Relaxed structures: Cd2SSe

One point defect at a time was put into Cd2SSe: S vacancy (site 2 of 2); S-on-Se antisite (site 2 of 2). The perfect cell has 32 atoms. Its lattice was held, and the atoms relaxed.

Cd2SSe (Cm), relaxed in HSE06:
{"group": "Cm", "cell": {"a": 15.694, "b": 4.259, "c": 7.374, "beta": 117.98}, "sites": [["Cd", "2a", 0.0002, 0, 0.6732], ["Cd", "2a", 0.2446, 0.5, 0.0685], ["Cd", "2a", 0.2549, 0, 0.5976], ["Cd", "2a", 0.4996, 0, 0.1599], ["S", "2a", 0.1859, 0, 0.8512], ["S", "2a", 0.4403, 0, 0.7734], ["Se", "2a", 0.1904, 0.5, 0.3585], ["Se", "2a", 0.4358, 0.5, 0.2695]]}

Cd2SSe (Cm), relaxed in r2SCAN+D4:
{"group": "Cm", "cell": {"a": 15.611, "b": 4.236, "c": 7.334, "beta": 117.97}, "sites": [["Cd", "2a", 0.0002, 0.5, 0.1609], ["Cd", "2a", 0.2438, 0.5, 0.0673], ["Cd", "2a", 0.2557, 0, 0.5994], ["Cd", "2a", 0.4997, 0.5, 0.6718], ["S", "2a", 0.1853, 0, 0.8503], ["S", "2a", 0.4409, 0, 0.774], ["Se", "2a", 0.191, 0.5, 0.3597], ["Se", "2a", 0.4351, 0.5, 0.2683]]}

A neutral S vacancy (site 2 of 2) in Cd2SSe (Cm), 32-atom cell, relaxed in HSE06:
31
Lattice="3.4549 -4.2586 -6.5149 3.4549 4.2586 -6.5149 12.2387 -4.2586 6.5041" pbc="T T T"
Se 9.594 -0.085 -8.845
Se 13.283 -2.129 -8.328
Se 5.549 -0.059 -8.112
Cd 4.01 -2.129 -7.517
Cd 4.146 2.129 -7.511
Cd 7.919 -3.837 -6.737
Cd 7.919 -0.422 -6.737
S 7.921 2.129 -5.695
S 15.68 -4.298 -5.569
S 11.432 -4.235 -5.136
S 11.432 -0.023 -5.136
S 3.431 -2.129 -4.976
S 3.603 2.129 -5.01
Cd 9.824 -2.129 -4.899
Cd 17.922 -4.332 -4.301
Cd 5.991 2.129 -4.05
Cd 13.696 -4.239 -3.915
Cd 5.302 -2.129 -3.334
Se 13.959 -6.388 -2.35
Se 14.063 -2.129 -2.344
Se 6.139 0.085 -2.33
Se 9.84 -2.129 -2.074
Se 2.094 0.059 -1.597
Cd 8.526 -4.189 -1.111
Cd 8.526 -0.07 -1.111
Cd 12.077 -2.129 -0.575
Cd 12.109 -6.388 -0.442
S 12.225 -4.219 0.946
Cd 6.712 -2.129 2.053
Cd 14.467 -4.185 2.214
Cd 10.242 -4.278 2.599

A neutral S vacancy (site 2 of 2) in Cd2SSe (Cm), 32-atom cell, relaxed in PBEsol:
31
Lattice="3.4168 -4.2131 -6.4446 3.4168 4.2131 -6.4446 12.121 -4.2131 6.4433" pbc="T T T"
Se 9.499 -0.092 -8.746
Se 13.147 -2.107 -8.229
Se 5.512 -0.063 -8.007
Cd 3.962 -2.107 -7.438
Cd 4.117 2.107 -7.423
Cd 7.856 -3.771 -6.642
Cd 7.856 -0.442 -6.642
S 15.516 -4.257 -5.495
S 11.301 -4.183 -5.078
S 11.301 -0.03 -5.078
S 3.372 -2.107 -4.926
Cd 9.691 -2.107 -4.885
S 3.563 2.107 -4.949
Cd 17.736 -4.289 -4.233
Cd 5.936 2.107 -4.021
Cd 13.543 -4.189 -3.869
Cd 5.225 -2.107 -3.288
Se 13.813 -6.32 -2.32
Se 13.937 -2.107 -2.307
Se 6.083 0.092 -2.301
Se 9.761 -2.107 -2.083
Se 2.096 0.063 -1.562
Cd 8.448 -4.129 -1.097
Cd 8.448 -0.084 -1.097
Cd 11.958 -2.107 -0.564
Cd 11.99 -6.32 -0.418
S 4.426 -2.107 0.786
S 12.1 -4.169 0.95
Cd 6.637 -2.107 2.035
Cd 14.319 -4.137 2.212
Cd 10.126 -4.237 2.576

A neutral S vacancy (site 2 of 2) in Cd2SSe (Cm), 32-atom cell, relaxed in r2SCAN:
31
Lattice="3.45 -4.2522 -6.5031 3.45 4.2522 -6.5031 12.2218 -4.2522 6.4928" pbc="T T T"
Se 9.584 -0.09 -8.833
Se 13.266 -2.126 -8.31
Se 5.558 -0.064 -8.083
Cd 4.001 -2.126 -7.502
Cd 4.156 2.126 -7.494
Cd 7.925 -3.803 -6.708
Cd 7.925 -0.449 -6.708
S 15.654 -4.296 -5.557
S 11.406 -4.222 -5.13
S 11.406 -0.03 -5.13
S 3.408 -2.126 -4.966
S 3.596 2.126 -4.998
Cd 9.778 -2.126 -4.919
Cd 17.89 -4.331 -4.281
Cd 5.992 2.126 -4.062
Cd 13.666 -4.228 -3.91
Cd 5.262 -2.126 -3.301
Se 13.938 -6.378 -2.35
Se 14.059 -2.126 -2.338
Se 6.134 0.09 -2.33
Se 9.839 -2.126 -2.095
Se 2.108 0.064 -1.58
Cd 8.52 -4.172 -1.113
Cd 8.52 -0.08 -1.113
Cd 12.064 -2.126 -0.581
Cd 12.096 -6.378 -0.434
S 4.468 -2.126 0.793
S 12.204 -4.208 0.947
Cd 6.7 -2.126 2.05
Cd 14.44 -4.173 2.222
Cd 10.216 -4.276 2.593

A neutral S-on-Se antisite (site 2 of 2) in Cd2SSe (Cm), 32-atom cell, relaxed in HSE06:
32
Lattice="3.4549 -4.2586 -6.5149 3.4549 4.2586 -6.5149 12.2387 -4.2586 6.5041" pbc="T T T"
Cd 5.774 0 -10.832
Se 9.533 0 -8.849
Se 13.248 -2.126 -8.278
S 5.382 0 -8.276
Cd 4.059 -2.075 -7.568
Cd 4.059 2.075 -7.568
Cd 7.615 0 -7.016
S 7.852 -2.114 -5.569
S 7.852 2.114 -5.569
S 15.727 -4.259 -5.532
S 11.438 -4.259 -5.048
S 3.608 -2.134 -5.043
S 11.466 0 -5.037
S 3.608 2.134 -5.043
Cd 10.153 -2.119 -4.401
Cd 2.331 0 -4.381
Cd 13.739 -4.259 -3.904
Cd 5.909 -2.129 -3.896
Cd 5.909 2.129 -3.896
Se 13.968 -6.379 -2.336
Se 13.968 -2.139 -2.336
Se 6.102 0 -2.338
Se 9.793 -2.133 -1.763
Se 1.932 0 -1.752
Cd 8.399 -4.259 -1.043
Cd 8.414 0 -1.049
Cd 4.242 0 -0.452
Cd 12.106 -6.392 -0.449
Cd 12.106 -2.125 -0.449
S 12.269 -4.259 0.964
Cd 6.699 -2.139 2.114
Cd 10.318 -4.259 2.629

A neutral S-on-Se antisite (site 2 of 2) in Cd2SSe (Cm), 32-atom cell, relaxed in PBEsol:
32
Lattice="3.4168 -4.2131 -6.4446 3.4168 4.2131 -6.4446 12.121 -4.2131 6.4433" pbc="T T T"
Cd 5.71 0 -10.712
Se 9.432 0 -8.753
Se 13.118 -2.102 -8.181
S 5.327 0 -8.185
Cd 4.012 -2.05 -7.488
Cd 4.012 2.05 -7.488
Cd 7.534 0 -6.936
S 15.57 -4.213 -5.46
S 7.775 -2.09 -5.504
S 7.775 2.09 -5.504
S 11.315 -4.213 -4.991
S 3.565 -2.112 -4.99
S 11.349 0 -4.976
S 3.565 2.112 -4.99
Cd 10.049 -2.095 -4.349
Cd 2.307 0 -4.33
Cd 13.591 -4.213 -3.865
Cd 5.843 -2.107 -3.86
Cd 5.843 2.107 -3.86
Se 13.827 -6.309 -2.305
Se 13.827 -2.117 -2.305
Se 6.039 0 -2.313
Se 9.701 -2.111 -1.736
Se 1.916 0 -1.728
Cd 8.311 -4.213 -1.028
Cd 8.329 0 -1.036
Cd 11.989 -6.325 -0.43
Cd 11.989 -2.101 -0.43
Cd 4.205 0 -0.439
S 12.153 -4.213 0.965
Cd 6.633 -2.118 2.096
Cd 10.215 -4.213 2.602

A neutral S-on-Se antisite (site 2 of 2) in Cd2SSe (Cm), 32-atom cell, relaxed in r2SCAN:
32
Lattice="3.45 -4.2522 -6.5031 3.45 4.2522 -6.5031 12.2218 -4.2522 6.4928" pbc="T T T"
Cd 5.767 0 -10.808
Se 9.517 0 -8.836
Se 13.234 -2.122 -8.258
S 5.376 0 -8.259
Cd 4.051 -2.071 -7.558
Cd 4.051 2.071 -7.558
Cd 7.606 0 -7.001
S 7.844 -2.11 -5.557
S 7.844 2.11 -5.557
S 15.707 -4.252 -5.518
S 11.415 -4.252 -5.041
S 3.598 -2.131 -5.036
S 11.447 0 -5.028
S 3.598 2.131 -5.036
Cd 10.139 -2.115 -4.389
Cd 2.329 0 -4.367
Cd 13.713 -4.252 -3.905
Cd 5.896 -2.126 -3.895
Cd 5.896 2.126 -3.895
Se 13.948 -6.368 -2.335
Se 13.948 -2.136 -2.335
Se 6.092 0 -2.338
Se 9.784 -2.13 -1.755
Se 1.933 0 -1.743
Cd 8.401 0 -1.051
Cd 8.384 -4.252 -1.044
Cd 12.095 -6.383 -0.444
Cd 12.095 -2.121 -0.444
Cd 4.243 0 -0.446
S 12.255 -4.252 0.965
Cd 6.689 -2.137 2.115
Cd 10.302 -4.252 2.619

A neutral S-on-Se antisite (site 2 of 2) in Cd2SSe (Cm), 32-atom cell, relaxed in r2SCAN+D4:
32
Lattice="3.4362 -4.236 -6.479 3.4362 4.236 -6.479 12.1746 -4.236 6.4696" pbc="T T T"
Cd 5.744 0 -10.766
Se 9.479 0 -8.804
Se 13.184 -2.113 -8.226
S 5.356 0 -8.228
Cd 4.035 -2.063 -7.531
Cd 4.035 2.063 -7.531
Cd 7.577 0 -6.973
S 15.647 -4.236 -5.495
S 7.814 -2.101 -5.535
S 7.814 2.101 -5.535
S 11.368 -4.236 -5.023
S 3.582 -2.124 -5.019
S 11.402 0 -5.009
S 3.582 2.124 -5.019
Cd 10.1 -2.106 -4.371
Cd 2.32 0 -4.349
Cd 13.656 -4.236 -3.893
Cd 5.871 -2.118 -3.883
Cd 5.871 2.118 -3.883
Se 13.893 -6.344 -2.327
Se 13.893 -2.129 -2.327
Se 6.068 0 -2.331
Se 9.748 -2.123 -1.747
Se 1.927 0 -1.735
Cd 8.35 -4.236 -1.041
Cd 8.368 0 -1.048
Cd 12.05 -6.359 -0.439
Cd 12.05 -2.113 -0.439
Cd 4.229 0 -0.442
S 12.209 -4.236 0.964
Cd 6.664 -2.13 2.108
Cd 10.261 -4.236 2.609
